Relaxed structures from a DFT study of La on Ti's site in BaTiO3 (R3m)

They can include metastable forms and reference structures, such as a clean host or a free molecule. Learned potentials proposed many of the starting structures, and made any amorphous part.

A periodic cell (Ba12LaO36Ti11, charge -1), relaxed in r2SCAN:
60
Lattice="-5.6797 6.5584 -4.6628 2.8399 8.198 4.6628 5.6797 6.5584 -4.6628" pbc="T T T"
O 1.626 12.165 -7.048
O -2.863 9.782 -6.929
O 2.868 9.768 -6.928
La -0.004 13.109 -5.805
O -2.819 6.531 -4.611
O 2.82 6.524 -4.619
O 1.426 8.983 -4.569
O 4.264 9.066 -4.627
Ba 2.87 11.477 -4.628
O 4.262 13.989 -4.572
O 2.859 16.423 -4.554
O -1.409 8.993 -4.549
O 0.01 11.305 -4.411
O 1.558 14.043 -4.426
Ti 5.681 9.843 -3.576
Ti -0.003 9.726 -3.491
Ti 2.936 14.808 -3.51
O 4.059 5.608 -2.396
O 5.678 8.438 -2.391
O -1.366 5.755 -2.264
O 1.366 5.762 -2.269
Ba -2.811 8.203 -2.329
Ba 2.816 8.215 -2.316
O -4.222 10.707 -2.286
O 4.232 10.715 -2.291
Ba 0.007 13.115 -2.274
Ba 5.674 13.113 -2.32
Ba 2.833 18.015 -2.332
O 0.006 8.184 -2.226
O -1.461 10.632 -2.231
O 1.46 10.628 -2.226
O -2.858 13.102 -2.201
O 2.862 13.117 -2.228
O -1.42 15.598 -2.196
O 1.417 15.633 -2.219
O 4.284 15.61 -2.233
Ti -0.001 6.503 -1.216
Ti -2.847 11.472 -1.237
Ti 2.843 11.5 -1.217
Ti -0.005 16.395 -1.243
Ti 5.676 16.427 -1.198
Ba 2.809 4.902 0.015
O -0.003 4.983 0.044
Ba 0.009 9.858 -0.001
Ba 5.666 9.882 0.02
O -1.38 12.295 0.039
O 1.447 12.286 0.042
O 7.058 12.276 0.042
Ba 2.84 14.735 0.005
O 1.408 2.523 0.051
O 1.413 7.407 0.099
O 2.822 9.827 0.104
O 4.237 12.26 0.054
O 4.12 7.455 0.251
Ti 2.742 8.247 1.15
Ti 0 13.114 1.063
Ti 5.676 13.116 1.06
Ba 2.849 11.484 2.317
O 1.396 9.019 2.45
Ba 2.843 8.2 4.64

A periodic cell (Ba12LaO36Ti11, charge +1), relaxed in r2SCAN:
60
Lattice="-5.6797 6.5584 -4.6628 2.8399 8.198 4.6628 5.6797 6.5584 -4.6628" pbc="T T T"
O 1.695 11.961 -6.976
La 0.145 13.043 -5.92
Ti 2.773 8.272 -5.819
Ba 0.025 6.562 -4.652
O 1.421 9.107 -4.656
O 2.814 6.516 -4.613
O 4.272 9.015 -4.61
O -1.325 9.186 -4.603
Ba 2.947 11.456 -4.591
O 4.293 13.98 -4.611
Ba 0.034 16.405 -4.632
O 2.889 16.39 -4.575
O 1.401 18.827 -4.637
O -2.779 6.56 -4.523
O -1.471 13.897 -4.426
O 1.582 13.982 -4.407
O -1.029 12.521 -4.092
Ti 5.647 9.785 -3.547
Ti 2.969 14.805 -3.537
Ti -0.025 9.681 -3.3
O 4.078 5.59 -2.385
O 1.373 10.694 -2.409
Ba 2.828 17.947 -2.399
O -1.352 5.749 -2.275
O 1.351 5.754 -2.29
Ba -2.798 8.226 -2.343
O 0.019 8.193 -2.291
Ba 2.823 8.186 -2.31
O 5.651 8.396 -2.348
O -1.395 10.608 -2.259
O -4.202 10.682 -2.279
O 4.239 10.669 -2.295
Ba 5.685 13.1 -2.312
O -0.035 17.964 -2.298
O -2.851 13.096 -2.213
O 2.921 13.087 -2.215
O -1.379 15.573 -2.196
O 1.44 15.632 -2.199
O 4.309 15.584 -2.244
Ba 0.16 13.223 -2.098
Ti -2.834 11.498 -1.265
Ti -0.005 16.406 -1.252
Ti -0.016 6.43 -1.186
Ti 2.932 11.531 -1.185
Ba 2.614 4.797 -0.076
O -0.056 4.949 0.027
Ba 0.029 9.854 0.032
O 1.504 12.213 0.049
O 4.246 12.215 0.027
O -1.34 12.292 0.031
O 1.387 2.453 0.071
O 1.42 7.37 0.087
O 2.896 9.685 0.058
Ti 0.051 13.09 1.07
Ti 5.71 13.116 1.066
Ti 2.662 8.212 1.221
Ba 2.854 11.432 2.312
O 1.444 8.966 2.418
O 0.107 11.346 2.372
Ba 2.852 8.184 4.615

A periodic cell (Ba26LaO78Ti25, charge -1), relaxed in r2SCAN:
130
Lattice="-2.8399 11.4772 -4.6628 -8.5196 -1.6396 -9.3255 -5.6797 6.5584 9.3255" pbc="T T T"
O -9.71 8.892 -11.714
O -9.929 4.103 -11.581
La -11.36 9.829 -10.489
O -8.512 3.313 -9.276
Ba -8.471 8.159 -9.309
O -9.962 5.71 -9.233
O -7.074 10.686 -9.237
O -11.376 8.033 -9.069
O -12.932 10.733 -9.084
O -9.795 10.745 -9.086
Ti -8.507 1.636 -8.287
Ti -11.352 6.437 -8.182
Ti -8.423 11.538 -8.188
O -8.523 0.254 -7.051
Ba -8.508 4.912 -6.989
Ba -5.672 9.829 -7.01
O -9.989 2.518 -6.922
O -7.048 2.519 -6.928
O -11.382 4.89 -6.871
O -5.665 4.907 -6.905
O -9.902 7.352 -6.871
O -7.109 7.375 -6.917
Ba -11.351 9.833 -6.922
O -8.483 9.805 -6.886
O -12.77 12.332 -6.883
O -9.936 12.338 -6.874
Ti -11.359 3.247 -5.895
Ti -5.677 3.276 -5.911
Ti -8.494 8.202 -5.902
Ti -11.378 13.127 -5.899
Ba -5.686 6.543 -4.668
Ba -11.35 6.555 -4.659
Ba -14.193 11.47 -4.653
Ba -8.53 11.475 -4.662
Ba -8.515 1.687 -4.637
O -5.643 1.651 -4.578
O -9.912 4.098 -4.567
O -7.115 4.1 -4.577
O -4.232 4.122 -4.579
O -8.509 6.511 -4.563
O -12.762 9.024 -4.573
O -9.971 9.022 -4.572
O -7.136 8.973 -4.597
O -4.294 8.996 -4.633
O -11.353 11.433 -4.572
O -5.71 11.443 -4.631
O -15.58 13.922 -4.631
O -12.723 13.919 -4.598
O -9.904 13.953 -4.558
Ti -8.512 4.919 -3.572
Ti -2.84 4.909 -3.582
Ti -11.359 9.83 -3.566
Ti -5.688 9.834 -3.626
Ti -14.195 14.74 -3.62
Ba -14.192 8.199 -2.351
O -4.487 10.517 -2.388
Ba -5.724 13.128 -2.353
Ba -11.355 3.289 -2.337
O -8.514 3.258 -2.251
Ba -5.68 3.285 -2.323
O -2.849 3.254 -2.257
O -9.95 5.754 -2.258
O -5.712 8.112 -2.257
Ba -2.834 8.144 -2.348
O -11.344 8.165 -2.257
Ba -8.521 8.189 -2.341
O -12.793 10.639 -2.25
O -7.187 10.661 -2.261
O -14.164 13.043 -2.266
Ba -11.362 13.109 -2.337
O -12.692 15.589 -2.261
O -4.226 0.848 -2.237
O -12.755 5.75 -2.243
O -7.081 5.72 -2.236
O -4.278 5.74 -2.242
O -9.943 10.667 -2.237
O -8.526 13.09 -2.238
Ti -5.676 6.548 -1.25
Ti -11.35 6.552 -1.257
Ti -8.533 11.472 -1.251
Ti -2.814 1.652 -1.241
Ti -14.195 11.442 -1.245
O -1.412 2.491 0.028
O -11.321 4.891 0.03
Ba -8.511 4.913 -0.007
Ba -2.844 4.899 -0.007
O -12.782 7.412 0.029
Ba -11.356 9.839 -0.006
Ba -5.728 9.801 0.017
Ba -8.547 14.763 -0.005
O -4.271 2.466 0.101
O -5.683 4.878 0.094
O -4.256 7.339 0.098
O -9.919 7.387 0.093
O -7.127 7.389 0.091
O -8.521 9.806 0.09
O -12.752 12.314 0.086
O -9.974 12.302 0.088
O -7.129 12.317 0.094
O -11.359 14.731 0.086
O -5.72 14.761 0.094
Ti -5.689 3.279 1.087
Ti -8.519 8.192 1.088
Ti -11.357 13.102 1.087
Ti -5.785 13.161 1.139
Ba -5.69 6.546 2.337
Ba -11.315 6.574 2.306
Ba -8.536 11.467 2.337
O -7.096 4.117 2.427
O -4.239 4.102 2.429
O -8.516 6.54 2.415
O -9.954 9.026 2.416
O -7.089 9.024 2.417
O -9.913 13.943 2.402
O -7.14 13.942 2.43
O -8.522 16.374 2.424
O -4.315 9.005 2.459
O -5.72 11.447 2.453
Ti -8.517 4.913 3.41
Ti -5.68 9.833 3.418
Ti -8.546 14.762 3.424
Ba -8.499 8.207 4.654
O -7.064 5.755 4.754
O -4.288 5.76 4.759
O -5.692 8.175 4.765
O -7.132 10.664 4.761
O -8.525 13.097 4.756
Ti -5.674 6.558 5.735
O -7.117 7.389 7.088
Ba -5.67 6.555 9.277

A periodic cell (Ba12LaO36Ti11, charge -1), relaxed in r2SCAN:
60
Lattice="-5.6797 6.5584 -4.6628 2.8399 8.198 4.6628 5.6797 6.5584 -4.6628" pbc="T T T"
Ba 0 13.117 -9.296
O 1.559 12.219 -7.172
Ba 0.015 9.803 -6.928
La 0.022 13.125 -5.765
Ti -2.813 8.191 -5.681
Ti 2.861 8.167 -5.706
O 4.205 9.051 -4.694
O 1.415 18.813 -4.682
Ba 0.013 6.558 -4.586
O -1.473 8.964 -4.63
O 1.423 8.984 -4.594
Ba -2.847 11.47 -4.583
Ba 2.88 11.473 -4.595
Ba 0.015 16.423 -4.575
O 2.863 16.464 -4.629
O -0.04 11.249 -4.504
O 1.623 14.085 -4.512
Ti -2.73 4.859 -3.399
Ti 2.77 4.86 -3.405
Ti 0.047 9.819 -3.353
Ti 5.722 9.935 -3.437
Ti 2.858 14.751 -3.304
O 4.12 5.649 -2.475
O 5.634 8.377 -2.489
Ba 0.008 3.27 -2.26
O -1.418 5.71 -2.348
O 1.418 5.699 -2.331
O -0.009 8.143 -2.284
Ba -2.782 8.218 -2.259
Ba 2.826 8.2 -2.283
O -1.429 10.61 -2.278
O 1.408 10.614 -2.29
O 4.241 10.707 -2.332
O 2.857 13.16 -2.287
O 1.452 15.608 -2.281
O 4.273 15.629 -2.294
Ba 0.01 13.114 -2.227
Ba 5.686 13.136 -2.247
Ti 2.872 11.438 -1.053
Ti 0.012 6.609 -1.036
Ti -2.802 11.462 -1.017
O 1.44 2.495 -0.001
O -0.016 4.938 -0.016
O -1.364 7.365 0.037
O 1.363 7.362 0.014
O 2.806 9.906 0.019
O -1.425 12.28 -0.049
O 1.438 12.299 -0.035
O 4.23 12.27 -0.012
O 0.009 14.779 -0.043
O 5.653 14.773 -0.015
O 4.055 7.507 0.139
Ba 0.005 9.835 0.09
Ti 2.852 8.201 1.348
O 1.399 4.122 2.304
O 0.013 11.489 2.318
O 5.658 11.46 2.313
O 2.81 6.599 2.365
O 1.381 9.038 2.384
O 4.205 9.024 2.379

A periodic cell (Ba12LaO36Ti11, charge +1), relaxed in HSE06:
60
Lattice="-5.6797 6.5584 -4.6628 2.8399 8.198 4.6628 5.6797 6.5584 -4.6628" pbc="T T T"
O 1.71 11.951 -6.947
Ti 2.769 8.256 -5.858
La 0.139 13.064 -5.935
Ba 0.027 6.544 -4.653
Ba 0.027 16.428 -4.655
O 2.812 6.497 -4.607
O 4.287 9.013 -4.602
O 1.431 9.097 -4.626
O -1.297 9.21 -4.565
Ba 2.96 11.437 -4.599
O 4.289 13.992 -4.592
O 2.888 16.381 -4.559
O -2.782 6.544 -4.516
O -1.473 13.921 -4.411
O 1.587 13.974 -4.405
O -1.057 12.579 -4.109
Ti 5.652 9.755 -3.591
Ti 2.969 14.802 -3.582
Ti 0.01 9.652 -3.306
O 4.07 5.579 -2.385
Ba -2.782 8.234 -2.367
O 1.383 10.698 -2.39
Ba 2.822 17.936 -2.403
O 1.336 5.767 -2.259
O 0.024 8.197 -2.286
Ba 2.828 8.188 -2.317
O 5.657 8.429 -2.342
O -4.17 10.692 -2.269
O 4.214 10.685 -2.28
Ba 5.683 13.088 -2.326
O -0.041 17.947 -2.288
O -1.342 5.758 -2.247
O -1.391 10.608 -2.239
O -2.855 13.093 -2.192
O 2.915 13.082 -2.2
O -1.374 15.579 -2.172
O 1.429 15.636 -2.179
O 4.306 15.589 -2.228
Ba 0.154 13.216 -2.111
Ti -2.818 11.491 -1.314
Ti -0.011 16.401 -1.291
Ti -0.019 6.403 -1.2
Ti 2.931 11.551 -1.215
Ba 2.625 4.791 -0.089
O -0.047 4.941 0.04
Ba 0.024 9.868 0.017
O 4.242 12.216 0.036
O -1.329 12.3 0.048
O 7.064 12.266 0.033
O 1.385 2.464 0.077
O 1.422 7.375 0.112
O 2.883 9.669 0.085
O 1.482 12.23 0.065
Ti 5.738 13.119 1.034
Ti 0.021 13.101 1.055
Ti 2.631 8.218 1.195
Ba 2.851 11.434 2.278
O 1.438 8.96 2.429
O 0.106 11.315 2.389
Ba 2.848 8.172 4.581

A periodic cell (Ba12LaO36Ti11, charge -1), relaxed in HSE06:
60
Lattice="-5.6797 6.5584 -4.6628 2.8399 8.198 4.6628 5.6797 6.5584 -4.6628" pbc="T T T"
O 1.645 12.156 -7.027
O 2.864 9.747 -6.911
O -2.864 9.766 -6.912
La -0.002 13.111 -5.821
O -2.821 6.524 -4.601
O 2.82 6.515 -4.612
O 1.415 8.981 -4.553
O 4.269 9.067 -4.615
Ba 2.89 11.458 -4.636
O 4.249 13.993 -4.553
O -1.394 8.996 -4.529
O 2.86 16.41 -4.538
O 0.014 11.302 -4.402
O 1.56 14.037 -4.413
Ti 5.674 9.822 -3.614
Ti 0.002 9.719 -3.531
Ti 2.937 14.814 -3.548
O 4.044 5.603 -2.379
Ba -2.802 8.212 -2.353
O 5.673 8.456 -2.384
Ba 2.832 18.003 -2.363
Ba 2.797 8.227 -2.342
O -4.209 10.715 -2.267
O 4.215 10.725 -2.261
Ba 0.007 13.109 -2.28
Ba 5.673 13.109 -2.341
O -1.352 5.769 -2.239
O 1.355 5.773 -2.247
O 0.002 8.187 -2.212
O -1.468 10.64 -2.214
O 1.473 10.644 -2.2
O -2.855 13.088 -2.185
O 2.857 13.104 -2.209
O -1.406 15.603 -2.179
O 1.405 15.636 -2.201
O 4.283 15.607 -2.216
Ti -2.846 11.472 -1.274
Ti -0.002 16.399 -1.273
Ti 0.003 6.506 -1.247
Ti 2.845 11.51 -1.242
Ti 5.677 16.419 -1.249
Ba 2.79 4.894 0.004
Ba 0.01 9.857 -0.017
Ba 5.667 9.901 0.001
O -1.368 12.301 0.05
Ba 2.839 14.724 -0.005
O 1.397 2.53 0.064
O -0.004 4.98 0.06
O 1.425 7.415 0.119
O 2.822 9.813 0.126
O 1.435 12.292 0.069
O 4.248 12.265 0.081
O 7.052 12.277 0.052
O 4.12 7.455 0.264
Ti -0.019 13.13 1.033
Ti 5.701 13.131 1.026
Ti 2.741 8.249 1.117
Ba 2.842 11.49 2.297
O 1.396 9.017 2.465
Ba 2.842 8.193 4.614

A periodic cell (Ba12LaO36Ti11, net moment 1 μB), relaxed in HSE06:
60
Lattice="-5.6797 6.5584 -4.6628 2.8399 8.198 4.6628 5.6797 6.5584 -4.6628" pbc="T T T"
O -2.879 9.753 -6.912
O 1.897 12.272 -6.918
La 0.035 13.075 -5.858
O 2.806 6.498 -4.607
O 4.271 9.061 -4.624
Ba 2.903 11.433 -4.585
O 4.236 13.97 -4.584
O -1.406 8.988 -4.542
O 1.405 8.967 -4.549
O 2.861 16.403 -4.538
O 0.009 11.294 -4.419
O 1.522 14.046 -4.399
Ti 5.679 9.817 -3.619
Ti 2.915 14.812 -3.557
Ti 0.019 9.714 -3.528
Ba -2.787 8.26 -2.36
O 5.675 8.446 -2.394
Ba -0.003 3.295 -2.343
O 3.98 5.614 -2.349
O -1.389 5.729 -2.299
O 1.214 5.765 -2.25
Ba 2.825 8.23 -2.349
O -4.207 10.712 -2.265
Ba 0.013 13.099 -2.302
Ba 5.673 13.107 -2.32
O 5.674 17.925 -2.255
Ba 2.827 17.97 -2.346
O -0.019 8.198 -2.191
O 1.47 10.638 -2.206
O -1.463 10.677 -2.2
O 4.211 10.713 -2.242
O -2.862 13.096 -2.198
O 2.852 13.096 -2.211
O -1.443 15.587 -2.232
O 1.4 15.645 -2.21
O 4.271 15.586 -2.226
Ti -2.849 11.484 -1.279
Ti 0.01 16.4 -1.269
Ti 5.673 16.412 -1.26
Ti 2.858 11.515 -1.244
Ti 0.106 6.625 -1.072
O 1.386 2.522 0.046
Ba 2.804 4.875 0.017
Ba 0.012 9.882 -0.009
Ba 5.68 9.895 -0.014
O -0.01 14.716 0.01
Ba 2.847 14.738 -0.007
O -0.024 4.984 0.082
O 1.389 7.389 0.072
O 2.811 9.796 0.135
O -1.427 12.339 0.103
O 1.411 12.296 0.071
O 4.231 12.257 0.086
O 7.043 12.284 0.062
O 4.107 7.433 0.212
Ti -0.016 13.129 0.984
Ti 5.696 13.112 1.017
Ti 2.839 8.287 1.161
O 1.379 8.998 2.444
Ba 2.821 8.218 4.582

A periodic cell (Ba12LaO36Ti11, charge +1), relaxed in DD-RSH-CAM:
60
Lattice="-5.6797 6.5584 -4.6628 2.8399 8.198 4.6628 5.6797 6.5584 -4.6628" pbc="T T T"
O 1.704 11.965 -6.96
Ti 2.775 8.243 -5.861
La 0.137 13.086 -5.946
Ba 0.027 16.431 -4.66
O 2.812 6.487 -4.608
O 4.289 9.015 -4.606
O 1.433 9.082 -4.609
Ba 2.96 11.434 -4.609
O 4.289 13.988 -4.583
O 2.895 16.376 -4.553
O -2.783 6.535 -4.52
O -1.284 9.211 -4.549
O -1.483 13.944 -4.418
O 1.598 13.98 -4.41
O -1.066 12.615 -4.127
Ti 5.65 9.756 -3.604
Ti 2.973 14.799 -3.584
Ti 0.018 9.639 -3.296
O 4.072 5.576 -2.397
Ba -2.778 8.237 -2.369
O 5.66 8.442 -2.355
O 1.384 10.69 -2.385
Ba 2.824 17.933 -2.403
O 0.023 8.192 -2.274
Ba 2.827 8.188 -2.318
O -4.154 10.696 -2.267
O 4.205 10.688 -2.278
Ba 5.683 13.083 -2.326
O -0.04 17.941 -2.285
O 5.773 17.866 -2.264
O -1.339 5.758 -2.242
O 1.33 5.768 -2.247
O -1.386 10.612 -2.236
O -2.853 13.092 -2.19
O 2.91 13.076 -2.197
O -1.373 15.58 -2.169
O 1.419 15.638 -2.174
O 4.304 15.589 -2.225
Ba 0.15 13.211 -2.122
Ti -2.811 11.491 -1.314
Ti -0.02 16.396 -1.296
Ti -0.02 6.403 -1.198
Ti 2.93 11.554 -1.215
Ba 2.635 4.791 -0.091
O -0.045 4.937 0.04
Ba 0.024 9.869 0.02
O 4.242 12.216 0.033
O -1.323 12.302 0.047
O 7.061 12.264 0.034
Ba 2.869 14.74 0.009
O 1.383 2.468 0.074
O 1.423 7.372 0.121
O 2.872 9.665 0.099
O 1.478 12.236 0.063
Ti 5.743 13.116 1.033
Ti 0.019 13.104 1.057
Ti 2.626 8.213 1.194
Ba 2.847 11.435 2.272
O 1.432 8.958 2.431
Ba 2.847 8.167 4.576

A periodic cell (Ba12LaO36Ti11, charge -1), relaxed in DD-RSH-CAM:
60
Lattice="-5.6797 6.5584 -4.6628 2.8399 8.198 4.6628 5.6797 6.5584 -4.6628" pbc="T T T"
O 1.648 12.154 -7.042
O 2.861 9.736 -6.908
O -2.859 9.759 -6.906
La -0.001 13.111 -5.807
O -2.822 6.517 -4.601
O 2.82 6.503 -4.617
O 4.272 9.072 -4.619
Ba 2.898 11.456 -4.64
O -1.394 8.992 -4.525
O 1.413 8.976 -4.55
O 4.25 14.002 -4.549
O 2.864 16.409 -4.536
O 0.011 11.294 -4.404
O 1.564 14.041 -4.415
Ti 5.673 9.815 -3.611
Ti 0.002 9.717 -3.532
Ti 2.934 14.815 -3.549
O 4.039 5.597 -2.392
Ba -2.789 8.218 -2.359
O 5.675 8.459 -2.394
Ba 2.833 17.991 -2.36
Ba 2.797 8.233 -2.349
O -4.203 10.713 -2.261
O 4.207 10.728 -2.257
Ba 0.01 13.11 -2.27
Ba 5.674 13.099 -2.346
O -1.349 5.775 -2.236
O 1.353 5.778 -2.241
O 0.006 8.182 -2.21
O -1.474 10.646 -2.211
O 1.479 10.65 -2.199
O -2.854 13.083 -2.183
O 2.857 13.101 -2.206
O -1.401 15.604 -2.177
O 1.401 15.637 -2.199
O 4.288 15.604 -2.222
Ti -2.846 11.475 -1.274
Ti -0.003 16.396 -1.274
Ti 0.004 6.501 -1.242
Ti 2.844 11.518 -1.238
Ti 5.678 16.412 -1.249
Ba 2.777 4.888 0.005
Ba 0.014 9.867 -0.029
Ba 5.66 9.912 0.002
Ba 2.839 14.725 -0.005
O 1.393 2.533 0.065
O -0.006 4.972 0.064
O 1.425 7.422 0.121
O 2.817 9.812 0.132
O -1.364 12.306 0.05
O 1.432 12.299 0.073
O 4.249 12.269 0.081
O 7.046 12.279 0.054
O 4.113 7.456 0.263
Ti -0.021 13.134 1.034
Ti 5.701 13.13 1.027
Ti 2.742 8.251 1.117
Ba 2.847 11.495 2.3
O 1.389 9.016 2.46
Ba 2.841 8.2 4.597

A periodic cell (Ba12LaO36Ti11, net moment 1 μB), relaxed in DD-RSH-CAM:
60
Lattice="-5.6797 6.5584 -4.6628 2.8399 8.198 4.6628 5.6797 6.5584 -4.6628" pbc="T T T"
O 1.849 12.243 -6.956
O -2.873 9.743 -6.911
La 0.027 13.082 -5.848
O 2.809 6.496 -4.608
O 4.272 9.066 -4.621
Ba 2.896 11.429 -4.587
O 4.24 13.969 -4.585
O -1.403 8.984 -4.538
O 1.401 8.967 -4.544
O 2.863 16.395 -4.538
O 0.008 11.282 -4.423
O 1.543 14.044 -4.402
Ti 5.683 9.812 -3.616
Ti 2.926 14.812 -3.558
Ti 0.016 9.715 -3.528
O 3.988 5.608 -2.362
Ba 2.823 8.238 -2.35
Ba -2.798 8.261 -2.365
O 5.672 8.445 -2.401
Ba 2.827 17.971 -2.353
Ba 0.004 3.296 -2.343
O -1.378 5.735 -2.296
O -4.201 10.713 -2.264
Ba 0.018 13.096 -2.299
Ba 5.674 13.106 -2.316
O 1.21 5.777 -2.235
O -0.017 8.201 -2.189
O 1.474 10.645 -2.202
O -1.475 10.671 -2.206
O 4.204 10.717 -2.239
O -2.861 13.093 -2.195
O 2.854 13.093 -2.206
O -1.444 15.587 -2.225
O 1.395 15.643 -2.213
O 4.274 15.59 -2.227
O 5.673 17.918 -2.25
Ti -2.847 11.488 -1.283
Ti 0.012 16.393 -1.275
Ti 5.673 16.411 -1.261
Ti 2.858 11.52 -1.24
Ti 0.125 6.637 -1.057
O 1.386 2.525 0.044
Ba 2.803 4.872 0.009
Ba 0.018 9.888 -0.011
Ba 5.677 9.902 -0.019
O -0.013 14.715 0.007
Ba 2.853 14.739 -0.013
O -0.023 4.981 0.087
O 1.392 7.396 0.082
O 2.811 9.798 0.144
O -1.421 12.327 0.079
O 1.413 12.306 0.078
O 4.236 12.261 0.086
O 7.039 12.28 0.059
O 4.099 7.442 0.223
Ti -0.04 13.131 0.976
Ti 5.704 13.115 1.016
Ti 2.838 8.293 1.168
O 1.38 9.003 2.453
Ba 2.818 8.216 4.588
